Relaxed structures: CsMoSO6

In CsMoSO6, every Mo atom was replaced by Cr or W. Each began in the structure of CsMoSO6, and the atoms and the lattice relaxed within its symmetry.

CsCrSO6 (P312), spin-polarized, relaxed in PBEsol (VASP):
{"group": "P312", "cell": {"a": 4.736, "c": 6.647}, "sites": [["Cr", "1d", "1/3", "2/3", 0.5], ["Cs", "1a", 0, 0, 0], ["O", "6l", 0.4061, 0.0274, 0.6481], ["S", "1f", "2/3", "1/3", 0.5]]}

CsWSO6 (P312), relaxed in PBEsol (VASP):
{"group": "P312", "cell": {"a": 4.985, "c": 6.605}, "sites": [["Cs", "1a", 0, 0, 0], ["O", "6l", 0.4141, 0.0323, 0.6548], ["S", "1f", "2/3", "1/3", 0.5], ["W", "1d", "1/3", "2/3", 0.5]]}

CsCrSO6 (P312), held on the lattice of CsMoSO6, spin-polarized, relaxed in r2SCAN (VASP):
{"group": "P312", "cell": {"a": 4.957, "c": 6.664}, "sites": [["Cr", "1d", "1/3", "2/3", 0.5], ["Cs", "1a", 0, 0, 0], ["O", "6l", 0.4176, 0.0312, 0.6475], ["S", "1f", "2/3", "1/3", 0.5]]}

CsCrSO6 (P312), held on the lattice of CsMoSO6, spin-polarized, relaxed in PBEsol (VASP):
{"group": "P312", "cell": {"a": 4.955, "c": 6.589}, "sites": [["Cr", "1d", "1/3", "2/3", 0.5], ["Cs", "1a", 0, 0, 0], ["O", "6l", 0.4179, 0.028, 0.6498], ["S", "1f", "2/3", "1/3", 0.5]]}
